Relaxed structures: ZnCr2GeO6

In ZnCr2GeO6, one Ge atom in 4 was replaced by Ga or Sn. All runs used one cell of 40 atoms, in which the atoms and the lattice relaxed.

ZnCr2GeO6 (R3), spin-polarized, relaxed in r2SCAN:
{"group": "R3", "cell": {"a": 5.002, "c": 13.539}, "sites": [["Cr", "3a", 0, 0, 0.2791], ["Cr", "3a", 0, 0, 0.7847], ["Ge", "3a", 0, 0, 0.4799], ["O", "9b", 0.0169, 0.718, 0.3819], ["O", "9b", 0.0195, 0.3422, 0.5412], ["Zn", "3a", 0, 0, 0.9986]]}

ZnCr2GeO6 (R3), spin-polarized, relaxed in PBEsol:
{"group": "R3", "cell": {"a": 4.994, "c": 13.481}, "sites": [["Cr", "3a", 0, 0, 0.279], ["Cr", "3a", 0, 0, 0.7842], ["Ge", "3a", 0, 0, 0.4805], ["O", "9b", 0.0189, 0.7184, 0.3816], ["O", "9b", 0.0202, 0.3465, 0.5415], ["Zn", "3a", 0, 0, 0.9983]]}

ZnCr2GeO6 (R3), spin-polarized, relaxed in r2SCAN+rVV10:
{"group": "R3", "cell": {"a": 4.992, "c": 13.491}, "sites": [["Cr", "3a", 0, 0, 0.279], ["Cr", "3a", 0, 0, 0.7845], ["Ge", "3a", 0, 0, 0.48], ["O", "9b", 0.0169, 0.7178, 0.3818], ["O", "9b", 0.0198, 0.3425, 0.5413], ["Zn", "3a", 0, 0, 0.9984]]}

Ga substituting for Ge in ZnCr2GeO6 (R3), 1 in 4, spin-polarized, relaxed in r2SCAN:
{"group": "R3", "cell": {"a": 9.996, "c": 13.526}, "sites": [["Cr", "3a", 0, 0, 0.2831], ["Cr", "3a", 0, 0, 0.7848], ["Cr", "9b", 0.1652, 0.8311, 0.6119], ["Cr", "9b", 0.1673, 0.3348, 0.1181], ["Ga", "3a", 0, 0, 0.486], ["Ge", "9b", 0.1667, 0.334, 0.8131], ["O", "9b", 0.0029, 0.3404, 0.873], ["O", "9b", 0.0044, 0.8311, 0.2064], ["O", "9b", 0.0062, 0.8438, 0.8746], ["O", "9b", 0.0262, 0.6828, 0.7158], ["O", "9b", 0.0274, 0.1834, 0.7147], ["O", "9b", 0.1546, 0.0103, 0.3791], ["O", "9b", 0.1563, 0.4741, 0.7149], ["O", "9b", 0.1647, 0.679, 0.2104], ["Zn", "3a", 0, 0, 0.0009], ["Zn", "9b", 0.1673, 0.335, 0.3316]]}

Ga substituting for Ge in ZnCr2GeO6 (R3), 1 in 4, spin-polarized, relaxed in PBEsol:
{"group": "R3", "cell": {"a": 9.981, "c": 13.463}, "sites": [["Cr", "3a", 0, 0, 0.2831], ["Cr", "3a", 0, 0, 0.7843], ["Cr", "9b", 0.1652, 0.8311, 0.6118], ["Cr", "9b", 0.1675, 0.8325, 0.1176], ["Ga", "3a", 0, 0, 0.4866], ["Ge", "9b", 0.1668, 0.3343, 0.8138], ["O", "9b", 0.0009, 0.3405, 0.8733], ["O", "9b", 0.0044, 0.844, 0.8749], ["O", "9b", 0.0062, 0.8328, 0.2069], ["O", "9b", 0.0263, 0.682, 0.7155], ["O", "9b", 0.0275, 0.1824, 0.7144], ["O", "9b", 0.1548, 0.011, 0.379], ["O", "9b", 0.1552, 0.4737, 0.7144], ["O", "9b", 0.1632, 0.6789, 0.2105], ["Zn", "3a", 0, 0, 0.0008], ["Zn", "9b", 0.1671, 0.3347, 0.3315]]}

Ga substituting for Ge in ZnCr2GeO6 (R3), 1 in 4, spin-polarized, relaxed in r2SCAN+rVV10:
{"group": "R3", "cell": {"a": 9.976, "c": 13.477}, "sites": [["Cr", "3a", 0, 0, 0.283], ["Cr", "3a", 0, 0, 0.7846], ["Cr", "9b", 0.1653, 0.8311, 0.6118], ["Cr", "9b", 0.1673, 0.3348, 0.1179], ["Ga", "3a", 0, 0, 0.4862], ["Ge", "9b", 0.1668, 0.3341, 0.8133], ["O", "9b", 0.0028, 0.3405, 0.8732], ["O", "9b", 0.0045, 0.8311, 0.2066], ["O", "9b", 0.0062, 0.8439, 0.8748], ["O", "9b", 0.0261, 0.6827, 0.7158], ["O", "9b", 0.0272, 0.1832, 0.7146], ["O", "9b", 0.1547, 0.0103, 0.3791], ["O", "9b", 0.1563, 0.4743, 0.7148], ["O", "9b", 0.1647, 0.679, 0.2104], ["Zn", "3a", 0, 0, 0.0004], ["Zn", "9b", 0.1673, 0.3349, 0.3315]]}

Sn substituting for Ge in ZnCr2GeO6 (R3), 1 in 4, spin-polarized, relaxed in r2SCAN:
{"group": "R3", "cell": {"a": 10.072, "c": 13.603}, "sites": [["Cr", "3a", 0, 0, 0.2779], ["Cr", "3a", 0, 0, 0.7844], ["Cr", "9b", 0.0055, 0.5026, 0.7843], ["Cr", "9b", 0.1679, 0.8299, 0.6134], ["Ge", "9b", 0.0006, 0.4998, 0.48], ["O", "9b", 0.002, 0.8298, 0.2063], ["O", "9b", 0.0033, 0.3295, 0.2058], ["O", "9b", 0.0068, 0.845, 0.8743], ["O", "9b", 0.0274, 0.684, 0.7162], ["O", "9b", 0.0275, 0.1842, 0.7142], ["O", "9b", 0.156, 0.0105, 0.3782], ["O", "9b", 0.1588, 0.6811, 0.2129], ["O", "9b", 0.1593, 0.4752, 0.7147], ["Sn", "3a", 0, 0, 0.4856], ["Zn", "3a", 0, 0, 0.9991], ["Zn", "9b", 0.1668, 0.8317, 0.3325]]}

Sn substituting for Ge in ZnCr2GeO6 (R3), 1 in 4, spin-polarized, relaxed in PBEsol:
{"group": "R3", "cell": {"a": 10.058, "c": 13.533}, "sites": [["Cr", "3a", 0, 0, 0.278], ["Cr", "3a", 0, 0, 0.7837], ["Cr", "9b", 0.0054, 0.5027, 0.7837], ["Cr", "9b", 0.1682, 0.8301, 0.6131], ["Ge", "9b", 0.0005, 0.4997, 0.4806], ["O", "9b", 0.0023, 0.341, 0.873], ["O", "9b", 0.0042, 0.8316, 0.2067], ["O", "9b", 0.0049, 0.8454, 0.8746], ["O", "9b", 0.0275, 0.1835, 0.7139], ["O", "9b", 0.0276, 0.6832, 0.7158], ["O", "9b", 0.1566, 0.6812, 0.2131], ["O", "9b", 0.1567, 0.0116, 0.3781], ["O", "9b", 0.1583, 0.475, 0.7144], ["Sn", "3a", 0, 0, 0.487], ["Zn", "3a", 0, 0, 0.9986], ["Zn", "9b", 0.1667, 0.8321, 0.3325]]}

Sn substituting for Ge in ZnCr2GeO6 (R3), 1 in 4, spin-polarized, relaxed in r2SCAN+rVV10:
{"group": "R3", "cell": {"a": 10.053, "c": 13.551}, "sites": [["Cr", "3a", 0, 0, 0.278], ["Cr", "3a", 0, 0, 0.7842], ["Cr", "9b", 0.0055, 0.5026, 0.7841], ["Cr", "9b", 0.168, 0.83, 0.6133], ["Ge", "9b", 0.0005, 0.4998, 0.4802], ["O", "9b", 0.0022, 0.8298, 0.2065], ["O", "9b", 0.0035, 0.3296, 0.206], ["O", "9b", 0.0068, 0.8452, 0.8745], ["O", "9b", 0.0273, 0.6839, 0.7161], ["O", "9b", 0.0273, 0.1841, 0.7141], ["O", "9b", 0.1562, 0.0106, 0.3782], ["O", "9b", 0.1585, 0.681, 0.213], ["O", "9b", 0.1593, 0.4753, 0.7147], ["Sn", "3a", 0, 0, 0.4859], ["Zn", "3a", 0, 0, 0.9987], ["Zn", "9b", 0.1667, 0.8318, 0.3324]]}
